TaW2ZrS8 (Pmm2)

TaW2ZrS8 was derived from TaW2MoS8 (Pmm2; itself made from WS2 by substitution) by replacing Mo by Zr.

PBE+D3(BJ): plane-wave DFT (VASP), gave the structure
r2SCAN+rVV10: meta-GGA DFT (VASP), at the PBE+D3(BJ) geometry

Computing times, on virtual CPUs of a shared server
Method | k-points | One run
PBE+D3(BJ) (VASP) | 10×3×6 | 3.3 min on 2 CPUs
r2SCAN+rVV10 (VASP) | 10×3×6 | 5.4 min on 6 CPUs
One run is the wall time to compute the 12-atom cell from scratch, at fixed geometry with those k-points, plus any analysis of its bands, orbitals and charges, which differs between methods.

The density of states is a broadened average over interpolated bands, and can be 20% or more from the value at the Fermi level itself. The formation energy's elemental references include the S8 molecule.

The crystal is orthorhombic (Pmm2). Its primitive cell in fractional coordinates:
a, b, c = 3.265, 12.003, 5.722 Å; α, β, γ = 90°, 90°, 90°
S 0.5 0.3634 0.3486
S 0 0.8703 0.1595
S 0.5 0.6366 0.3486
S 0 0.1297 0.1595
S 0 0.3717 0.8202
S 0.5 0.8725 0.6693
S 0 0.6283 0.8202
S 0.5 0.1275 0.6693
Zr 0 0.5 0.1819
Ta 0.5 0 0.3281
W 0 0 0.8342
W 0.5 0.5 0.6604

Property | PBE+D3(BJ) | r2SCAN+rVV10
Formation energy (eV/atom) | −1.068 | n/a
Volume per atom (Å³) | 18.69 | n/a
Density of states within 0.4 eV of E_F (states/eV per atom) | 0.46 | 0.41

It has no band gap in PBE+D3(BJ), and the states at the Fermi level are mainly W d and S p.